Relaxed structures: Ga4Se3S

One point defect at a time was put into Ga4Se3S: Se-on-S antisite (site 1 of 2); Ga-on-Se antisite (site 1 of 6). The perfect cell has 48 atoms. Its lattice was held, and the atoms relaxed.

Ga4Se3S (P3m1), relaxed in PBE+D3(BJ) (GPAW):
{"group": "P3m1", "cell": {"a": 3.736, "c": 31.567}, "sites": [["Ga", "1a", 0, 0, 0.0377], ["Ga", "1a", 0, 0, 0.4597], ["Ga", "1a", 0, 0, 0.5373], ["Ga", "1a", 0, 0, 0.9601], ["Ga", "1b", "1/3", "2/3", 0.2142], ["Ga", "1b", "1/3", "2/3", 0.2919], ["Ga", "1c", "2/3", "1/3", 0.7069], ["Ga", "1c", "2/3", "1/3", 0.7846], ["S", "1a", 0, 0, 0.3247], ["S", "1a", 0, 0, 0.6741], ["Se", "1a", 0, 0, 0.176], ["Se", "1a", 0, 0, 0.8228], ["Se", "1b", "1/3", "2/3", 0.0759], ["Se", "1b", "1/3", "2/3", 0.9219], ["Se", "1c", "2/3", "1/3", 0.4216], ["Se", "1c", "2/3", "1/3", 0.5755]]}

A neutral Se-on-S antisite (site 1 of 2) in Ga4Se3S (P3m1), 48-atom cell, relaxed in PBE+D3(BJ) (GPAW):
{"group": "P31m", "cell": {"a": 6.471, "c": 31.567}, "sites": [["Ga", "1a", 0, 0, 0.0403], ["Ga", "1a", 0, 0, 0.4619], ["Ga", "1a", 0, 0, 0.5395], ["Ga", "1a", 0, 0, 0.9628], ["Ga", "2b", "1/3", "2/3", 0.0403], ["Ga", "2b", "1/3", "2/3", 0.4617], ["Ga", "2b", "1/3", "2/3", 0.5393], ["Ga", "2b", "1/3", "2/3", 0.9627], ["Ga", "3c", 0, 0.3333, 0.2928], ["Ga", "3c", 0, 0.3333, 0.2151], ["Ga", "3c", 0, 0.6596, 0.7093], ["Ga", "3c", 0, 0.6643, 0.7869], ["S", "1a", 0, 0, 0.3256], ["S", "2b", "1/3", "2/3", 0.3256], ["S", "2b", "1/3", "2/3", 0.6759], ["Se", "1a", 0, 0, 0.177], ["Se", "1a", 0, 0, 0.6723], ["Se", "1a", 0, 0, 0.8242], ["Se", "2b", "1/3", "2/3", 0.177], ["Se", "2b", "1/3", "2/3", 0.8255], ["Se", "3c", 0, 0.3331, 0.4237], ["Se", "3c", 0, 0.334, 0.5775], ["Se", "3c", 0, 0.6666, 0.0785], ["Se", "3c", 0, 0.6668, 0.9246]]}

A neutral Ga-on-Se antisite (site 1 of 6) in Ga4Se3S (P3m1), 48-atom cell, spin-polarized, relaxed in PBE+D3(BJ) (GPAW):
{"group": "P31m", "cell": {"a": 6.471, "c": 31.567}, "sites": [["Ga", "1a", 0, 0, 0.7084], ["Ga", "1a", 0, 0, 0.7859], ["Ga", "1a", 0, 0, 0.937], ["Ga", "2b", "1/3", "2/3", 0.7095], ["Ga", "2b", "1/3", "2/3", 0.7875], ["Ga", "3c", 0, 0.3333, 0.5405], ["Ga", "3c", 0, 0.3334, 0.4628], ["Ga", "3c", 0, 0.3449, 0.0386], ["Ga", "3c", 0, 0.3573, 0.9603], ["Ga", "3c", 0, 0.6664, 0.2146], ["Ga", "3c", 0, 0.6665, 0.2924], ["S", "3c", 0, 0.3332, 0.3253], ["S", "3c", 0, 0.3348, 0.6764], ["Se", "1a", 0, 0, 0.0732], ["Se", "2b", "1/3", "2/3", 0.079], ["Se", "2b", "1/3", "2/3", 0.9199], ["Se", "3c", 0, 0.3298, 0.8253], ["Se", "3c", 0, 0.3329, 0.1765], ["Se", "3c", 0, 0.6667, 0.4247], ["Se", "3c", 0, 0.6667, 0.5787]]}
